Crystal record: Lu2ScAlO6 (C2/m)

The starting structure is that of LaAlO3 (Imma), with half of the Al replaced by Sc and La replaced by Lu in one ordered arrangement.

We optimised the atoms and lattice with plane-wave r2SCAN in our DFT code, keeping the symmetry. We then ran the hybrid HSE06 (our DFT code) on the result. For comparison we relaxed it with PBEsol (our DFT code) and the machine-learned potential MACE-MPA-0.

Computing times, on virtual CPUs of a shared Intel Xeon server
Method | k-points | One run
r2SCAN (our DFT code) | 6×6×6 | 2.7 min on 2 CPUs
PBEsol (our DFT code) | 6×6×6 | 3.6 min on 1 CPU
r2SCAN+D3(BJ)-ATM (our DFT code) | 6×6×6 | 3.9 min on 2 CPUs
DD-r2SCANH (our DFT code) | 3×3×3 | 3.4 min on 2 CPUs
HSE06 (our DFT code) | 3×3×3 | 3 min on 2 CPUs
HSE06+BSE (VASP) | 5×5×5 | not given
MACE-MPA-0 | n/a | 1.2 s on 1 CPU
One run is the wall time to compute the 10-atom cell from scratch, at fixed geometry with those k-points, plus any analysis of its bands, orbitals and charges, which differs between methods. One run of DD-r2SCANH (our DFT code) leaves out the run for its permittivity. Semilocal runs correct the energies, forces and stresses of HSE06 (our DFT code) for a coarse k-mesh, and a single run's time leaves them out. The time of a method with +BSE in its name includes its semilocal bands and screening, but not the run whose gap it borrows.

The HSE06 k-mesh is coarse, which can put its gap about 0.05 eV off.

Band gap (eV): r2SCAN gives 4.54, HSE06 gives 5.55, PBEsol gives 3.85
Formation energy (eV/atom): r2SCAN gives −3.642, PBEsol gives −3.411, MACE-MPA-0 gives −3.546
Volume per atom (Å³): r2SCAN gives 11.06, PBEsol gives 10.98, MACE-MPA-0 gives 11.29
Bulk modulus (GPa): PBEsol gives 183, MACE-MPA-0 gives 170
Harmonic-mean electron mass (m_e): r2SCAN gives 0.615, HSE06 gives 0.537, PBEsol gives 0.547
Harmonic-mean hole mass (m_e): r2SCAN gives 1.30, HSE06 gives 1.17, PBEsol gives 1.20

In r2SCAN the gap is direct; the valence edge is mainly O p. Excitons were added by the Bethe-Salpeter equation (HSE06+BSE, in VASP), on PBEsol bands moved rigidly to the gap of HSE06. The equation's k-mesh and limited bands can put its refractive index 5% off, or 10% near the absorption edge. HSE06's gap is often 1 to 3 eV too narrow in a wide-gap crystal, and about 1 eV in a thin film, which puts the excitons too low by as much, and an index up to 15% too high. In HSE06+BSE, the mean refractive index at 589 nm is 2.13.

At 0 K, r2SCAN finds it unstable, with imaginary vibration at the zone centre (down to 62i cm⁻¹).

The crystal is monoclinic (C2/m). Its primitive cell in extended XYZ format, in Å:
10
Lattice="-2.6821 -2.531 3.8835 2.6821 -2.531 3.8835 0 5.3087 0.0018" pbc="T T T"
O 1.386 -1.113 4.429
O -1.386 -1.113 4.429
O -1.386 1.36 3.34
O 1.386 1.36 3.34
O 0 -3.13 5.913
O 0 3.376 1.856
Al 0 2.654 0.001
Sc 0 -2.531 3.884
Lu 0 0.016 5.801
Lu 0 0.23 1.968

Lu has 5 O at 2.17 to 2.26 Å; Sc has 6 O at 2.06 to 2.12 Å; Al has 6 O at 1.87 to 1.99 Å.